Fe2Rh8Zn2Sn3Pb (I4/mmm)

This crystal was modelled from FeRh4ZnIn2 (P4/mmm) by replacing In by Pb, then replacing 75% of the Pb by Sn in an ordered pattern.

We optimised the atoms and lattice with plane-wave PBEsol, keeping the symmetry. We then ran the hybrid HSE06 on the result. For comparison we relaxed it with the machine-learned potential MACE-MPA-0.

Computing times, on virtual CPUs of a shared AMD EPYC server
Method | k-points | One run
PBEsol | 6×6×6 | 2.1 min on 1 CPU
r2SCAN | 6×6×6 | 83 s on 2 CPUs
HSE06 | 6×6×6 | 2 min on 16 CPUs
MACE-MPA-0 | n/a | under 1 s on 1 CPU
PBEsol+DMFT (w2dynamics) | 6×6×6 | not given
One run is the wall time to compute the 16-atom cell from scratch, at fixed geometry with those k-points, plus any analysis of its bands, orbitals and charges, which differs between methods. DMFT's k-points and times are for primitive cells, which can have fewer atoms, and one run covers its bands and all the iterations of its loop.

HSE06 tends to make a metal's bands too wide and its moments too large, so a GGA is often nearer to measurement. Bulk Fe2Rh8Zn2Sn3Pb was computed with parallel spins. At its relaxed geometry under PBEsol, one antiparallel start ends about 30 meV per magnetic atom higher, and no other order was tried.

The crystal is tetragonal (I4/mmm). Its primitive cell in extended XYZ format, in Å:
16
Lattice="-4.18 4.18 0 -4.18 -4.18 0 4.18 0 6.8219" pbc="T T T"
Fe 0 0 0
Fe -4.18 0 0
Zn -2.09 -2.09 3.42
Zn -2.09 2.09 3.402
Rh -4.158 -2.09 1.717
Rh -4.202 2.09 1.717
Rh -0.022 2.09 5.105
Rh 0.022 -2.09 5.105
Rh -6.27 0.022 1.717
Rh -2.09 -0.022 1.717
Rh 2.09 -0.022 5.105
Rh -2.09 0.022 5.105
Sn 0 0 3.411
Sn -4.18 0 3.411
Sn -2.09 -2.09 0
Pb -2.09 2.09 0

Formation energy (eV/atom): PBEsol gives −0.288, MACE-MPA-0 gives −0.314
Spin moment per atom (μB): PBEsol gives 0.50, HSE06 gives 0.54
Volume per atom (Å³): PBEsol gives 14.90, MACE-MPA-0 gives 15.53
Bulk modulus (GPa): MACE-MPA-0 gives 169

It has no band gap in PBEsol, and the states at the Fermi level are mainly Fe d and Rh d. It has none in HSE06 either. Dynamical mean-field theory (PBEsol+DMFT in w2dynamics; U = 6.6 eV and J = 0.82 eV on Fe d; U = 4.5 eV and J = 0.67 eV on Rh d) describes the paramagnet at 600 K. Such results depend on U and J. The paramagnet is a bad metal, in which d electrons of Fe scatter too strongly to form quasiparticles, so it has no mass enhancement. It has unscreened d moments of up to 2.9 μB.

At 0 K, PBEsol finds no imaginary vibration at the zone centre. Its PBEsol energy of mixing from FeRh4ZnPb2 and FeRh4ZnSn2 in the P4/mmm structure is +3 meV/atom.